Crystal record: Co7Cu (R-3m)

The starting structure is that of Co (Fm-3m), with 1/8 of the Co replaced by Cu in one ordered arrangement.

The geometry is from r2SCAN (our DFT code, 500 eV cutoff) under symmetry constraints. Single-point runs followed with OFR2 (VASP). Values from PBEsol (our DFT code) and the machine-learned potential PET-OMat-S follow a separate relaxation.

Computing times, on virtual CPUs of a shared AMD EPYC server
Method | k-points | One run
r2SCAN (our DFT code) | 17×17×17 | 3.2 min on 16 CPUs
r2SCAN (VASP) | 17×17×17 | not given
PBEsol (our DFT code) | 17×17×17 | 4.2 min on 8 CPUs
OFR2 (VASP) | 17×17×17 | not given
r2SCAN+rVV10 (our DFT code) | 17×17×17 | 3.7 min on 12 CPUs
PET-OMat-S | n/a | under 1 s on 1 CPU
PBEsol+DMFT (w2dynamics) | 16×16×16 | not given
One run is the wall time to compute the 8-atom cell from scratch, at fixed geometry with those k-points, plus any analysis of its bands, orbitals and charges, which differs between methods. DMFT's k-points and times are for primitive cells, which can have fewer atoms, and one run covers its bands and all the iterations of its loop.

r2SCAN tends to overstate a metal's moments. OFR2 is an orbital-free form of r2SCAN, made for metals, which takes the density's Laplacian in place of the kinetic energy density. The density of states is a broadened average over interpolated bands, and can be 20% or more from the value at the Fermi level itself. Bulk Co7Cu was computed with parallel spins. At its relaxed geometry under PBEsol, one antiparallel start ends within 15 meV per magnetic atom, so the true order is left open.

data_Co7Cu
_symmetry_space_group_name_H-M 'R-3m'
_symmetry_Int_Tables_number 166
_cell_length_a 2.483
_cell_length_b 2.483
_cell_length_c 48.986
_cell_angle_alpha 90
_cell_angle_beta 90
_cell_angle_gamma 120
loop_
_atom_site_label
_atom_site_fract_x
_atom_site_fract_y
_atom_site_fract_z
Co1 0 0 0.2496
Co2 0 0 0.1253
Co3 0 0 0.5
Co4 0 0 0.3763
Cu1 0 0 0

Method | Formation energy (eV/atom) | Bulk modulus (GPa) | Density of states within 0.4 eV of E_F (states/eV per atom) | Shear modulus (GPa)
r2SCAN | 0.009 | n/a | 0.73 | n/a
PBEsol | 0.044 | 230 | 1.05 | 107
PET-OMat-S | 0.042 | 175 | n/a | 89
OFR2 | n/a | n/a | 0.97 | n/a

At 0 K, PET-OMat-S finds no imaginary vibration at the zone centre.